Relaxed structures: FeNiB2

Films of FeNiB2 with (010) faces were cut to different thicknesses. Each has the bulk's composition, and bare surfaces. Indices refer to the conventional cell of the ordered crystal (P21/m). The in-plane lattice was held at the bulk's, and all atoms relaxed.

The (010) surface of FeNiB2 (P21/m), 4.5 Å film, relaxed in PBEsol (doubtful):
12
Lattice="5.1933 -0.0001 0 -0.1134 3.9196 0 0 0 16.0167" pbc="T T F"
B 4.988 0.436 6.551
B 2.344 1.55 6.56
Fe 4.194 2.395 6.605
Ni 1.597 3.501 6.558
Ni 3.523 0.495 8.008
Fe 0.878 1.452 8.008
B 2.722 2.489 8.008
B 0.134 3.369 8.008
Fe 4.194 2.395 9.412
B 4.988 0.436 9.466
B 2.344 1.55 9.456
Ni 1.597 3.501 9.459
